Crystal record: Pt2InSb (P21/m)

This crystal was modelled from Ni2InSb (P21; itself made from CoSi by substitution) by replacing Ni by Pt.

The DFT code relaxed the cell in PBE, with the DFT code's soft PAW datasets, plane waves to 420 eV, Gaussian smearing of 0.1 eV. A copy was also relaxed with the machine-learned potential PET-OMat-S.

Computing times, on virtual CPUs of a shared Intel Xeon (Granite Rapids) server
Method | k-points | One run
PBE | 8×8×7 | 73 s on 4 CPUs
r2SCAN | 8×8×7 | 4.3 min on 1 CPU
PET-OMat-S | n/a | under 1 s on 1 CPU
One run is the wall time to compute the 8-atom cell from scratch, at fixed geometry with those k-points, plus any analysis of its bands, orbitals and charges, which differs between methods.

The density of states is a broadened average over interpolated bands, and can be 20% or more from the value at the Fermi level itself.

The crystal is monoclinic (P21/m). Its primitive cell in POSCAR format:
Pt2InSb
1.0
5.4678 0 -0.366
0 5.2832 0
-0.3799 0 5.5379
Pt In Sb
4 2 2
Direct
0.6213 0.75 0.7749
0.3787 0.25 0.2251
0.9929 0.25 0.8245
0.0071 0.75 0.1755
0.8944 0.25 0.3163
0.1056 0.75 0.6837
0.5121 0.75 0.2698
0.4879 0.25 0.7302

At 0 K, PET-OMat-S finds almost no stiffness against one strain.

Property | Method and value
Formation energy (eV/atom) | PBE gives −0.348, PET-OMat-S gives −0.367
Volume per atom (Å³) | PBE gives 19.91, PET-OMat-S gives 19.73
Density of states at E_F (states/eV per atom) | PBE gives 0.46

It has no band gap in PBE.